Tetragonal CuCo3Al2 from first principles

This crystal was derived from TiCo3Al2 (P4/mmm) by replacing Ti by Cu.

The geometry is from PBEsol (VASP, 500 eV cutoff) under symmetry constraints. Single-point runs followed with the hybrid HSE06 (our DFT code).

Computing times, on virtual CPUs of a shared AMD EPYC server
Method | k-points | One run
PBEsol (VASP) | 14×14×5 | not given
r2SCAN (our DFT code) | 14×14×5 | 59 s on 1 CPU
HSE06 (our DFT code) | 11×11×4 | 45 s on 8 CPUs
HISS (our DFT code) | 11×11×4 | 36 s on 8 CPUs
PBEsol+DMFT (w2dynamics) | 18×18×6 | not given
One run is the wall time to compute the 6-atom cell from scratch, at fixed geometry with those k-points, plus any analysis of its bands, orbitals and charges, which differs between methods. DMFT's k-points and times are for primitive cells, which can have fewer atoms, and one run covers its bands and all the iterations of its loop.

The anisotropy is the energy with the spins across an axis, as a mean over such directions, less that with them along it. Here that axis is the crystal's main axis of symmetry. It is the spin-orbit part alone, with no dipolar or shape energy, for a perfectly ordered crystal at 0 K, from the magnetic force theorem on a finer k-mesh than the one listed (in the first method, 23×23×8). In tests on 17 metals, PBEsol gave the measured sign for 16, but came within a factor of two for only 10. HSE06 tends to make a metal's bands too wide and its moments too large, so a GGA is often nearer to measurement. Bulk CuCo3Al2 was computed with parallel spins. At its relaxed geometry under PBEsol, the lower of two antiparallel starts ends within 15 meV per magnetic atom, so the true order is left open.

Formation energy (eV/atom): PBEsol gives −0.300
Spin moment per atom (μB): PBEsol gives 0.17, HSE06 gives 0.48
Volume per atom (Å³): PBEsol gives 11.11
Magnetocrystalline anisotropy (positive for an easy axis), in meV/atom: PBEsol gives −0.023

It has no band gap in PBEsol, and the states at the Fermi level are mainly Co d. It has none in HSE06 or HISS either. r2SCAN-L in the program VASP has no result, as it failed a test of convergence. The force field EAM has no result, as it relaxes the crystal to another structure. Dynamical mean-field theory (PBEsol+DMFT in w2dynamics; U = 7.3 eV and J = 0.88 eV on Co d) describes the paramagnet at 600 K. Such results depend on U and J. The paramagnet is a Fermi liquid. It has a mass enhancement of 1.6 and no large unscreened d moment.

At 0 K, PBEsol finds no imaginary vibration at the zone centre.

{"space_group": "P4/mmm (No. 123)", "abc_angstrom": [2.825, 2.825, 8.359], "angles": [90, 90, 90], "sites": [["Al", "2g", 0, 0, 0.3291], ["Cu", "1a", 0, 0, 0], ["Co", "1d", 0.5, 0.5, 0.5], ["Co", "2h", 0.5, 0.5, 0.1644]]}